Relaxed structures: AuCu4In

In AuCu4In, one In atom in 4 was replaced by Ge, Cd or Pb. All runs used one cell of 24 atoms, in which the atoms and the lattice relaxed.

AuCu4In (F-43m), relaxed in PBEsol (Quantum ESPRESSO):
{"group": "F-43m", "cell": {"a": 6.908}, "sites": [["Au", "4a", 0, 0, 0], ["Cu", "16e", 0.1251, 0.1251, 0.6251], ["In", "4c", 0.25, 0.25, 0.25]]}

AuCu4In (F-43m), relaxed in vdW-DF3-opt1 (Quantum ESPRESSO):
{"group": "F-43m", "cell": {"a": 6.934}, "sites": [["Au", "4a", 0, 0, 0], ["Cu", "16e", 0.1251, 0.1251, 0.6251], ["In", "4c", 0.25, 0.25, 0.25]]}

Ge substituting for In in AuCu4In (F-43m), 1 in 4, relaxed in r2SCAN (VASP):
{"group": "P-43m", "cell": {"a": 6.937}, "sites": [["Au", "4e", 0.2495, 0.2495, 0.2495], ["Cu", "4e", 0.1253, 0.1253, 0.8747], ["Cu", "12i", 0.1267, 0.376, 0.624], ["Ge", "1b", 0.5, 0.5, 0.5], ["In", "3d", 0, 0, 0.5]]}

Ge substituting for In in AuCu4In (F-43m), 1 in 4, relaxed in PBEsol (Quantum ESPRESSO):
{"group": "P-43m", "cell": {"a": 6.886}, "sites": [["Au", "4e", 0.2498, 0.2498, 0.2498], ["Cu", "4e", 0.1253, 0.1253, 0.8747], ["Cu", "12i", 0.1267, 0.3761, 0.6239], ["Ge", "1b", 0.5, 0.5, 0.5], ["In", "3d", 0, 0, 0.5]]}

Ge substituting for In in AuCu4In (F-43m), 1 in 4, relaxed in vdW-DF3-opt1 (Quantum ESPRESSO):
{"group": "P-43m", "cell": {"a": 6.912}, "sites": [["Au", "4e", 0.25, 0.25, 0.25], ["Cu", "4e", 0.1252, 0.1252, 0.8748], ["Cu", "12i", 0.1265, 0.376, 0.624], ["Ge", "1b", 0.5, 0.5, 0.5], ["In", "3d", 0, 0, 0.5]]}

Cd substituting for In in AuCu4In (F-43m), 1 in 4, relaxed in r2SCAN (VASP):
{"group": "P-43m", "cell": {"a": 6.957}, "sites": [["Au", "4e", 0.2519, 0.2519, 0.2519], ["Cd", "1b", 0.5, 0.5, 0.5], ["Cu", "4e", 0.1249, 0.1249, 0.8751], ["Cu", "12i", 0.1248, 0.375, 0.625], ["In", "3d", 0, 0, 0.5]]}

Cd substituting for In in AuCu4In (F-43m), 1 in 4, relaxed in PBEsol (Quantum ESPRESSO):
{"group": "P-43m", "cell": {"a": 6.902}, "sites": [["Au", "4e", 0.2517, 0.2517, 0.2517], ["Cd", "1b", 0.5, 0.5, 0.5], ["Cu", "4e", 0.1249, 0.1249, 0.8751], ["Cu", "12i", 0.1249, 0.3751, 0.6249], ["In", "3d", 0, 0, 0.5]]}

Cd substituting for In in AuCu4In (F-43m), 1 in 4, relaxed in vdW-DF3-opt1 (Quantum ESPRESSO):
{"group": "P-43m", "cell": {"a": 6.927}, "sites": [["Au", "4e", 0.2518, 0.2518, 0.2518], ["Cd", "1b", 0.5, 0.5, 0.5], ["Cu", "4e", 0.1249, 0.1249, 0.8751], ["Cu", "12i", 0.125, 0.3751, 0.6249], ["In", "3d", 0, 0, 0.5]]}

Pb substituting for In in AuCu4In (F-43m), 1 in 4, relaxed in r2SCAN (VASP):
{"group": "P-43m", "cell": {"a": 6.992}, "sites": [["Au", "4e", 0.2434, 0.2434, 0.2434], ["Cu", "4e", 0.1249, 0.1249, 0.8751], ["Cu", "12i", 0.1216, 0.3736, 0.6264], ["In", "3d", 0, 0, 0.5], ["Pb", "1b", 0.5, 0.5, 0.5]]}

Pb substituting for In in AuCu4In (F-43m), 1 in 4, relaxed in PBEsol (Quantum ESPRESSO):
{"group": "P-43m", "cell": {"a": 6.937}, "sites": [["Au", "4e", 0.2446, 0.2446, 0.2446], ["Cu", "4e", 0.1247, 0.1247, 0.8753], ["Cu", "12i", 0.1215, 0.3735, 0.6265], ["In", "3d", 0, 0, 0.5], ["Pb", "1b", 0.5, 0.5, 0.5]]}

Pb substituting for In in AuCu4In (F-43m), 1 in 4, relaxed in vdW-DF3-opt1 (Quantum ESPRESSO):
{"group": "P-43m", "cell": {"a": 6.963}, "sites": [["Au", "4e", 0.2445, 0.2445, 0.2445], ["Cu", "4e", 0.1247, 0.1247, 0.8753], ["Cu", "12i", 0.1213, 0.3733, 0.6267], ["In", "3d", 0, 0, 0.5], ["Pb", "1b", 0.5, 0.5, 0.5]]}
